Relaxed structures: GaP

Biaxial strain was applied to GaP in the (001) plane. Positive strain is tensile. The atoms and the rest of the lattice relaxed, so that the only stress is the imposed one.

GaP (F-43m), relaxed in PBE+D3 (GPAW):
{"group": "F-43m", "cell": {"a": 5.511}, "sites": [["Ga", "4a", 0, 0, 0], ["P", "4d", 0.25, 0.25, 0.75]]}

GaP (F-43m), +0.8% biaxial strain in the (001) plane, relaxed in PBE (VASP):
{"group": "I-4m2", "cell": {"a": 3.923, "c": 5.466}, "sites": [["Ga", "2a", 0, 0, 0], ["P", "2d", 0, 0.5, 0.75]]}

GaP (F-43m), +0.8% biaxial strain in the (001) plane, relaxed in PBE+D3 (GPAW):
{"group": "I-4m2", "cell": {"a": 3.928, "c": 5.47}, "sites": [["Ga", "2a", 0, 0, 0], ["P", "2c", 0, 0.5, 0.25]]}

GaP (F-43m), +1.6% biaxial strain in the (001) plane, relaxed in PBE (VASP):
{"group": "I-4m2", "cell": {"a": 3.954, "c": 5.43}, "sites": [["Ga", "2a", 0, 0, 0], ["P", "2d", 0, 0.5, 0.75]]}

GaP (F-43m), +1.6% biaxial strain in the (001) plane, relaxed in PBE+D3 (GPAW):
{"group": "I-4m2", "cell": {"a": 3.959, "c": 5.428}, "sites": [["Ga", "2a", 0, 0, 0], ["P", "2c", 0, 0.5, 0.25]]}

GaP (F-43m), +2.4% biaxial strain in the (001) plane, relaxed in PBE (VASP):
{"group": "I-4m2", "cell": {"a": 3.985, "c": 5.392}, "sites": [["Ga", "2a", 0, 0, 0], ["P", "2c", 0, 0.5, 0.25]]}

GaP (F-43m), +2.4% biaxial strain in the (001) plane, relaxed in PBE+D3 (GPAW):
{"group": "I-4m2", "cell": {"a": 3.991, "c": 5.386}, "sites": [["Ga", "2a", 0, 0, 0], ["P", "2c", 0, 0.5, 0.25]]}

GaP (F-43m), +2.4% biaxial strain in the (001) plane, relaxed in r2SCAN+D3(BJ) (GPAW):
{"group": "I-4m2", "cell": {"a": 3.95, "c": 5.333}, "sites": [["Ga", "2a", 0, 0, 0], ["P", "2d", 0, 0.5, 0.75]]}

GaP (F-43m), +2.4% biaxial strain in the (001) plane, other dimensions held, relaxed in PBE (VASP):
{"group": "I-4m2", "cell": {"a": 3.985, "c": 5.504}, "sites": [["Ga", "2a", 0, 0, 0], ["P", "2c", 0, 0.5, 0.25]]}

GaP (F-43m), +2.4% biaxial strain in the (001) plane, other dimensions held, relaxed in PBE+D3 (GPAW):
{"group": "I-4m2", "cell": {"a": 3.991, "c": 5.511}, "sites": [["Ga", "2a", 0, 0, 0], ["P", "2c", 0, 0.5, 0.25]]}
